CuCo2As2O8 (P-1)

The starting structure is a calculated one from the Open Quantum Materials Database.

How was it computed?
HSE06: hybrid DFT, gave the structure
r2SCAN: meta-GGA DFT, relaxed for itself
CHGNet 0.3.0: machine-learned potential, relaxed for itself

Computing times, on virtual CPUs of a shared AMD EPYC server
Method | k-points | One run
HSE06 | 5×5×4 | 2.3 min on 6 CPUs
r2SCAN | 5×5×4 | 94 s on 2 CPUs
r2SCAN+rVV10 | 5×5×4 | 92 s on 2 CPUs
HISS | 3×3×3 | 3.5 min on 2 CPUs
CHGNet 0.3.0 | n/a | under 1 s on 1 CPU
One run is the wall time to compute the 13-atom cell from scratch, at fixed geometry with those k-points, plus any analysis of its bands, orbitals and charges, which differs between methods. Semilocal runs correct the energies, forces and stresses of HISS for a coarse k-mesh, and a single run's time leaves them out.

Bulk CuCo2As2O8 was computed with parallel spins. At its relaxed geometry under PBEsol, the lower of two antiparallel starts ends within 15 meV per magnetic atom, so the true order is left open.

Where are the atoms?
{"space_group": "P-1 (No. 2)", "abc_angstrom": [5.068, 5.343, 6.716], "angles": [71.08, 87.36, 68.12], "sites": [["O", "2i", 0.1331, 0.683, 0.6644], ["O", "2i", 0.2366, 0.2027, 0.0107], ["O", "2i", 0.3163, 0.6328, 0.1619], ["O", "2i", 0.41, 0.1518, 0.6269], ["Co", "2i", 0.2811, 0.2403, 0.3203], ["Cu", "1a", 0, 0, 0], ["As", "2i", 0.6354, 0.6466, 0.2154]]}

What does the calculation predict?
Property | HSE06 | r2SCAN | CHGNet 0.3.0
Band gap (eV) | 3.01 | 0.37 | n/a
Formation energy (eV/atom) | −1.355 | −1.233 | n/a
Spin moment per atom (μB) | 0.54 | 0.54 | n/a
Volume per atom (Å³) | 12.24 | 11.97 | 12.65

The hybrid HISS in a DFT program disagrees on the band gap, giving 4.34 eV. PBEsol+DMFT in the program w2dynamics has no result, as its self-consistent loop didn't settle.

What is known of its stability?
At 0 K, PBEsol in a DFT program finds no imaginary vibration at the zone centre.